Relaxed structures: Hf3P

Films of Hf3P were cut with (100) or (110) faces. Each has the bulk's composition, and bare surfaces. The in-plane lattice was held at the bulk's, and all atoms relaxed.

The (100) surface of Hf3P (I-4), 10.6 Å film, relaxed in r2SCAN:
32
Lattice="10.7253 0 0 0 5.276 0 0 0 23.0587" pbc="T T F"
P 2.133 1.473 6.677
Hf 1.555 4.041 6.656
Hf 6.26 5.137 7.235
Hf 4.481 2.586 7.402
Hf 10.455 1.227 7.719
Hf 7.679 2.608 8.06
P 10.212 3.849 8.228
Hf 3.411 0.012 8.495
Hf 1.917 2.689 9.263
P 5.792 1.187 9.36
Hf 8.348 0.029 9.526
Hf 5.668 3.84 10.018
Hf 0.89 0.114 10.376
Hf 9.574 2.58 10.581
P 3.149 4.119 11.127
Hf 3.887 1.441 11.228
Hf 6.838 1.441 11.83
P 7.576 4.119 11.932
Hf 1.151 2.58 12.477
Hf 9.835 0.114 12.683
Hf 5.057 3.84 13.041
Hf 2.377 0.029 13.532
P 4.934 1.187 13.698
Hf 8.808 2.689 13.796
Hf 7.315 0.012 14.563
P 0.513 3.849 14.831
Hf 3.046 2.608 14.998
Hf 0.27 1.227 15.339
Hf 6.245 2.586 15.656
Hf 4.466 5.137 15.824
P 8.592 1.473 16.382
Hf 9.17 4.041 16.403

The (100) surface of Hf3P (I-4), 10.6 Å film, relaxed in PBEsol:
32
Lattice="10.6336 0 0 0 5.2284 0 0 0 23.0587" pbc="T T F"
P 2.129 1.452 6.719
Hf 1.534 4.005 6.699
Hf 6.229 5.103 7.262
Hf 4.458 2.556 7.436
Hf 10.355 1.22 7.735
Hf 7.624 2.594 8.094
P 10.136 3.82 8.293
Hf 3.394 0.001 8.521
Hf 1.904 2.655 9.268
P 5.751 1.179 9.377
Hf 8.277 0.036 9.555
Hf 5.625 3.809 10.041
Hf 0.875 0.098 10.369
Hf 9.488 2.571 10.595
P 3.113 4.075 11.125
Hf 3.858 1.422 11.224
Hf 6.775 1.422 11.834
P 7.52 4.075 11.934
Hf 1.145 2.571 12.463
Hf 9.759 0.098 12.69
Hf 5.009 3.809 13.018
Hf 2.357 0.036 13.504
P 4.883 1.179 13.682
Hf 8.73 2.655 13.791
Hf 7.239 0.001 14.537
P 0.498 3.82 14.766
Hf 3.01 2.594 14.965
Hf 0.279 1.22 15.324
Hf 6.175 2.556 15.622
Hf 4.404 5.103 15.796
P 8.505 1.452 16.34
Hf 9.1 4.005 16.36

The (110) surface of Hf3P (I-4), 15.0 Å film, relaxed in r2SCAN:
32
Lattice="8.0296 -0.0011 0 -1.7327 4.9834 0 0 0 26.495" pbc="T T F"
Hf 2.469 3.493 6.595
Hf 6.389 0.774 6.685
P 5.048 3.088 6.839
Hf -0.541 4.102 7.029
P 0.714 1.736 7.45
Hf 3.518 1.035 7.975
Hf 6.417 2.287 9.213
Hf 4.032 4.338 9.272
Hf 1.312 3.347 9.605
Hf 0.736 0.296 9.728
Hf 3.78 1.225 10.916
P 5.489 3.485 11.383
Hf 6.761 1.092 11.999
P 1.38 1.722 12.003
Hf -0.08 4.042 12.407
Hf 2.971 3.802 12.463
Hf 3.341 1.138 14.032
Hf 5.585 3.218 14.088
P 5.879 0.493 14.492
Hf 0.317 1.645 14.496
P -0.17 4.31 15.112
Hf 2.572 3.597 15.579
Hf 5.536 4.758 16.767
Hf 4.925 1.81 16.89
Hf 2.176 0.9 17.223
Hf -0.155 2.796 17.282
Hf 2.895 3.612 18.52
P 6.393 0.918 19.045
Hf 5.91 3.552 19.466
P 0.422 4.272 19.656
Hf 0.805 1.626 19.81
Hf 3.926 1.207 19.9

The (110) surface of Hf3P (I-4), 15.0 Å film, relaxed in PBEsol:
32
Lattice="7.9606 0.0001 0 -1.717 4.9384 0 0 0 26.495" pbc="T T F"
Hf 2.435 3.47 6.638
Hf 6.332 0.761 6.739
P 4.99 3.052 6.931
Hf -0.537 4.06 7.077
P 0.707 1.72 7.52
Hf 3.477 1.04 8.029
Hf 6.368 2.264 9.245
Hf 3.999 4.288 9.3
Hf 1.306 3.304 9.64
Hf 0.73 0.284 9.76
Hf 3.754 1.226 10.939
P 5.434 3.452 11.396
Hf 6.708 1.083 12.013
P 1.371 1.713 12.005
Hf -0.085 4.009 12.417
Hf 2.947 3.777 12.477
Hf 3.306 1.134 14.018
Hf 5.54 3.197 14.078
P 5.822 0.493 14.49
Hf 0.311 1.627 14.482
P -0.16 4.275 15.099
Hf 2.539 3.572 15.556
Hf 5.495 4.708 16.735
Hf 4.887 1.782 16.855
Hf 2.164 0.882 17.195
Hf -0.155 2.764 17.25
Hf 2.872 3.597 18.466
P 6.339 0.91 18.975
Hf 5.863 3.518 19.418
P 0.437 4.237 19.564
Hf 0.806 1.607 19.756
Hf 3.898 1.211 19.857
